Computed properties of GeV5C5Sn (Pmm2)

This crystal was built from GeSi5C5Sn (Pmm2; itself made from SiC by substitution) by replacing Si by V.

Method
The geometry is from r2SCAN (VASP, 520 eV cutoff) under symmetry constraints. Values from PBEsol (VASP) follow a separate relaxation.

Computing times, on virtual CPUs of a shared Intel Xeon server
Method | k-points | One run
r2SCAN (VASP) | 9×9×2 | 5.2 min on 16 CPUs
PBEsol (VASP) | 9×9×2 | 4.3 min on 8 CPUs
One run is the wall time to compute the 12-atom cell from scratch, at fixed geometry with those k-points, plus any analysis of its bands, orbitals and charges, which differs between methods.

A machine-learned potential finds that this structure, once disturbed, distorts and gains at least 51 meV per atom. r2SCAN tends to overstate a metal's moments. The formation energy's elemental references include diamond-cubic C. Optical values are for the mean permittivity over polarisations, from direct transitions, broadened by 0.1 eV or more, and lack excitons, local fields and phonons. They have a k-mesh of their own (14×14×4), which can leave them a few per cent off. Free electrons have Gaussian fillings of 0.2 eV here, and an assumed damping of 0.1 eV. In tests on known metals, the reflectance of orange or red light was typically 5 points off, but up to 30 in coloured ones such as copper and gold. In tests on known crystals, the index and extinction at 193 nm were typically 0.1 off, and at times 0.6. The density of states is a broadened average over interpolated bands, and can be 20% or more from the value at the Fermi level itself. The spins were started parallel, and another order may lie lower.

Structure
The crystal is orthorhombic (Pmm2). Its primitive cell in extended XYZ format, in Å:
12
Lattice="3.2774 0 0 0 3.2762 0 0 0 15.2771" pbc="T T T"
C 0 0 14.828
C 0 0 5.606
C 1.639 1.638 7.802
C 0 0 9.931
C 1.639 1.638 12.699
V 1.639 0 4.615
V 0 1.638 6.665
V 1.639 0 8.819
V 1.639 0 13.813
V 0 1.638 0.605
Ge 1.639 1.638 2.605
Sn 0 1.638 11.314

Stability
In r2SCAN it is unstable against its elements.

Properties
Property | r2SCAN | PBEsol
Formation energy (eV/atom) | 0.249 | 0.402
Spin moment per atom (μB) | 0.27 | 0.17
Volume per atom (Å³) | 13.67 | 13.36
Reflectance at 589 nm (%) | 35.6 | 40.4
Refractive index at 589 nm | 2.87 | 3.15
Extinction coefficient at 193 nm | 2.17 | 2.16
Density of states within 0.4 eV of E_F (states/eV per atom) | 0.65 | 0.80

It has no band gap in r2SCAN, and the states at the Fermi level are mainly V d. The hybrid HSE06 in the program VASP has no result, as it failed a test of convergence.